Trigonal MnCrSeS from first principles

This crystal was built from TiMoSeS (P3m1; itself made from VSe by substitution) by replacing Ti by Mn, then replacing Mo by Cr.

We optimised the atoms and lattice with plane-wave PBEsol in VASP, keeping the symmetry. We then ran MS2 (VASP) and BLYP (Quantum ESPRESSO) on the result. For comparison we relaxed it with the machine-learned potential PET-OMat-S.

Computing times, on virtual CPUs of a shared server
Method | k-points | One run
PBEsol (VASP) | 12×12×6 | not given
BLYP (Quantum ESPRESSO) | 12×12×6 | 7.8 min on 2 CPUs
MS2 (VASP) | 12×12×6 | not given
PET-OMat-S | n/a | under 1 s on 1 CPU
One run is the wall time to compute the 4-atom cell from scratch, at fixed geometry with those k-points, plus any analysis of its bands, orbitals and charges, which differs between methods.

The density of states is a broadened average over interpolated bands, and can be 20% or more from the value at the Fermi level itself. The formation energy's elemental references include antiferromagnetic fcc Mn and the S8 molecule. The Fermi velocity is from interpolated bands, which at times puts it 10 to 20% too low. Bulk MnCrSeS was computed with parallel spins. At its relaxed geometry under PBEsol, the lower of two antiparallel starts ends about 110 meV per magnetic atom lower, so the moment, gap and stability given are not the ground state's.

The crystal is trigonal (P3m1). Its primitive cell in fractional coordinates:
a, b, c = 3.575, 3.575, 5.752 Å; α, β, γ = 90°, 90°, 120°
S 0.6667 0.3333 0.7605
Mn 0 0 0.5131
Se 0.3333 0.6667 0.2389
Cr 0 0 0.9874

Property | Method and value
Formation energy (eV/atom) | PBEsol gives −0.380, PET-OMat-S gives −0.420
Spin moment per atom (μB) | PBEsol gives 1.75, MS2 gives 1.75, BLYP gives 1.01
Volume per atom (Å³) | PBEsol gives 15.91, PET-OMat-S gives 16.64
Bulk modulus (GPa) | PET-OMat-S gives 50
Density of states at E_F (states/eV per atom) | PBEsol gives 0.46, MS2 gives 0.28, BLYP gives 1.80
Mean Fermi velocity (10⁵ m/s) | PBEsol gives 2.5, MS2 gives 2.7, BLYP gives 1.3

It has no band gap in PBEsol, and the states at the Fermi level are mainly Mn d and Cr d.

At 0 K, PET-OMat-S finds no imaginary vibration in a supercell of 32 atoms.